Relaxed structures: BiScO3

In BiScO3, every Bi atom was replaced by Ga, Y or La. Each began in the structure of BiScO3, and the atoms and the lattice relaxed within its symmetry.

BiScO3 (R-3c), unstable to distortion according to a learned potential, relaxed in r2SCAN (our DFT code):
{"group": "R-3c", "cell": {"a": 5.739, "c": 13.783}, "sites": [["Bi", "6a", 0, 0, 0.25], ["O", "18e", 0, 0.4006, 0.25], ["Sc", "6b", 0, 0, 0]]}

BiScO3 (R-3c), unstable to distortion according to a learned potential, relaxed in revTPSS (VASP):
{"group": "R-3c", "cell": {"a": 5.776, "c": 13.767}, "sites": [["Bi", "6a", 0, 0, 0.25], ["O", "18e", 0, 0.4016, 0.25], ["Sc", "6b", 0, 0, 0]]}

GaScO3 (R-3c), unstable to distortion according to a learned potential, relaxed in r2SCAN (our DFT code):
{"group": "R-3c", "cell": {"a": 5.258, "c": 14.525}, "sites": [["Ga", "6a", 0, 0, 0.25], ["O", "18e", 0, 0.342, 0.75], ["Sc", "6b", 0, 0, 0]]}

YScO3 (R-3c), unstable to distortion according to a learned potential, relaxed in r2SCAN (our DFT code):
{"group": "R-3c", "cell": {"a": 5.635, "c": 13.578}, "sites": [["O", "18e", 0, 0.3876, 0.25], ["Sc", "6b", 0, 0, 0], ["Y", "6a", 0, 0, 0.25]]}

LaScO3 (R-3c), relaxed in r2SCAN (our DFT code):
{"group": "R-3c", "cell": {"a": 5.765, "c": 13.856}, "sites": [["La", "6a", 0, 0, 0.25], ["O", "18e", 0, 0.4102, 0.25], ["Sc", "6b", 0, 0, 0]]}

LaScO3 (R-3c), relaxed in revTPSS (VASP):
{"group": "R-3c", "cell": {"a": 5.786, "c": 13.865}, "sites": [["La", "6a", 0, 0, 0.25], ["O", "18e", 0, 0.4086, 0.25], ["Sc", "6b", 0, 0, 0]]}

YScO3 (R-3c), held on the lattice of BiScO3, relaxed in r2SCAN (our DFT code):
{"group": "R-3c", "cell": {"a": 5.739, "c": 13.783}, "sites": [["O", "18e", 0, 0.3851, 0.25], ["Sc", "6b", 0, 0, 0], ["Y", "6a", 0, 0, 0.25]]}

YScO3 (R-3c), held on the lattice of BiScO3, relaxed in PBEsol (our DFT code):
{"group": "R-3c", "cell": {"a": 5.724, "c": 13.662}, "sites": [["O", "18e", 0, 0.3846, 0.25], ["Sc", "6b", 0, 0, 0], ["Y", "6a", 0, 0, 0.25]]}
